Relaxed structures: GeSi2C3

In GeSi2C3, every Ge atom was replaced by Sn or Hf. Each began in the structure of GeSi2C3, and the atoms and the lattice relaxed within its symmetry.

HfSi2C3 (P3m1), held on the lattice of GeSi2C3, relaxed in PBE (VASP):
{"group": "P3m1", "cell": {"a": 3.148, "c": 7.973}, "sites": [["C", "1b", "1/3", "2/3", 0.0461], ["C", "1b", "1/3", "2/3", 0.2412], ["C", "1c", "2/3", "1/3", 0.5379], ["Hf", "1a", 0, 0, 0.6444], ["Si", "1a", 0, 0, 0.9663], ["Si", "1c", "2/3", "1/3", 0.3141]]}
